Relaxed structures: ScMnAsO

One point defect at a time was put into ScMnAsO: O vacancy; Mn vacancy; Sc interstitial. The perfect cell has 32 atoms. Its lattice was held, and the atoms relaxed.

ScMnAsO (P4/nmm), spin-polarized, relaxed in r2SCAN:
{"group": "P4/nmm", "origin": 2, "cell": {"a": 3.808, "c": 8.497}, "sites": [["As", "2c", 0.25, 0.25, 0.8138], ["Mn", "2a", 0.25, 0.75, 0], ["O", "2b", 0.25, 0.75, 0.5], ["Sc", "2c", 0.25, 0.25, 0.3905]]}

A neutral O vacancy in ScMnAsO (P4/nmm), 32-atom cell, spin-polarized, relaxed in r2SCAN:
{"group": "I-4m2", "cell": {"a": 7.617, "c": 16.995}, "sites": [["As", "8i", 0, 0.2444, 0.0954], ["As", "8i", 0, 0.2622, 0.5951], ["Mn", "2a", 0, 0, 0], ["Mn", "2b", 0, 0, 0.5], ["Mn", "4f", 0, 0.5, 0.0066], ["Mn", "8g", 0.2467, 0.2467, 0.5], ["O", "2c", 0, 0.5, 0.25], ["O", "4e", 0, 0, 0.2536], ["O", "8h", 0.246, 0.254, 0.75], ["Sc", "8i", 0, 0.2336, 0.8101], ["Sc", "8i", 0, 0.2512, 0.3058]]}

A neutral O vacancy in ScMnAsO (P4/nmm), 32-atom cell, spin-polarized, relaxed in PBEsol:
{"group": "I-4m2", "cell": {"a": 7.336, "c": 16.257}, "sites": [["As", "8i", 0, 0.235, 0.8423], ["As", "8i", 0, 0.2548, 0.3429], ["Mn", "2c", 0, 0.5, 0.25], ["Mn", "2d", 0, 0.5, 0.75], ["Mn", "4e", 0, 0, 0.2559], ["Mn", "8h", 0.2495, 0.2505, 0.25], ["O", "2b", 0, 0, 0.5], ["O", "4f", 0, 0.5, 0.506], ["O", "8g", 0.2437, 0.2437, 0], ["Sc", "8i", 0, 0.2493, 0.5621], ["Sc", "8i", 0, 0.266, 0.067]]}

A neutral Mn vacancy in ScMnAsO (P4/nmm), 32-atom cell, spin-polarized, relaxed in r2SCAN:
{"group": "I-4m2", "cell": {"a": 7.617, "c": 16.995}, "sites": [["As", "8i", 0, 0.2372, 0.1013], ["As", "8i", 0, 0.2627, 0.5851], ["Mn", "2b", 0, 0, 0.5], ["Mn", "4f", 0, 0.5, 0.0174], ["Mn", "8g", 0.2289, 0.2289, 0], ["O", "2c", 0, 0.5, 0.25], ["O", "2d", 0, 0.5, 0.75], ["O", "4e", 0, 0, 0.2587], ["O", "8h", 0.2495, 0.2505, 0.25], ["Sc", "8i", 0, 0.2452, 0.8019], ["Sc", "8i", 0, 0.2565, 0.3064]]}

A neutral Mn vacancy in ScMnAsO (P4/nmm), 32-atom cell, spin-polarized, relaxed in PBEsol:
{"group": "I-4m2", "cell": {"a": 7.336, "c": 16.257}, "sites": [["As", "8i", 0, 0.2319, 0.5854], ["As", "8i", 0, 0.2613, 0.0896], ["Mn", "2a", 0, 0, 0], ["Mn", "4f", 0, 0.5, 0.5099], ["Mn", "8g", 0.2479, 0.2479, 0], ["O", "2c", 0, 0.5, 0.25], ["O", "2d", 0, 0.5, 0.75], ["O", "4e", 0, 0, 0.2448], ["O", "8h", 0.2477, 0.2523, 0.75], ["Sc", "8i", 0, 0.2467, 0.3093], ["Sc", "8i", 0, 0.2542, 0.8133]]}

A neutral Sc interstitial in ScMnAsO (P4/nmm), 32-atom cell, spin-polarized, relaxed in r2SCAN:
{"group": "I4mm", "cell": {"a": 7.617, "c": 16.995}, "sites": [["As", "2a", 0, 0, 0.3292], ["As", "2a", 0, 0, 0.863], ["As", "4b", 0, 0.5, 0.3469], ["As", "8c", 0.2427, 0.2427, 0.6622], ["Mn", "8d", 0, 0.2406, 0.7643], ["Mn", "8d", 0, 0.26, 0.2477], ["O", "8d", 0, 0.245, 0.012], ["O", "8d", 0, 0.2599, 0.4945], ["Sc", "2a", 0, 0, 0.074], ["Sc", "2a", 0, 0, 0.4727], ["Sc", "2a", 0, 0, 0.6304], ["Sc", "4b", 0, 0.5, 0.0575], ["Sc", "8c", 0.227, 0.227, 0.9471]]}

A neutral Sc interstitial in ScMnAsO (P4/nmm), 32-atom cell, spin-polarized, relaxed in PBEsol:
{"group": "I4mm", "cell": {"a": 7.336, "c": 16.257}, "sites": [["As", "2a", 0, 0, 0.3418], ["As", "2a", 0, 0, 0.8425], ["As", "4b", 0, 0.5, 0.3491], ["As", "8c", 0.2478, 0.2478, 0.1649], ["Mn", "8d", 0, 0.2529, 0.2555], ["Mn", "8d", 0, 0.2619, 0.7594], ["O", "8d", 0, 0.2447, 0.0069], ["O", "8d", 0, 0.2683, 0.4892], ["Sc", "2a", 0, 0, 0.0715], ["Sc", "2a", 0, 0, 0.5029], ["Sc", "2a", 0, 0, 0.6612], ["Sc", "4b", 0, 0.5, 0.0624], ["Sc", "8c", 0.2321, 0.2321, 0.9357]]}
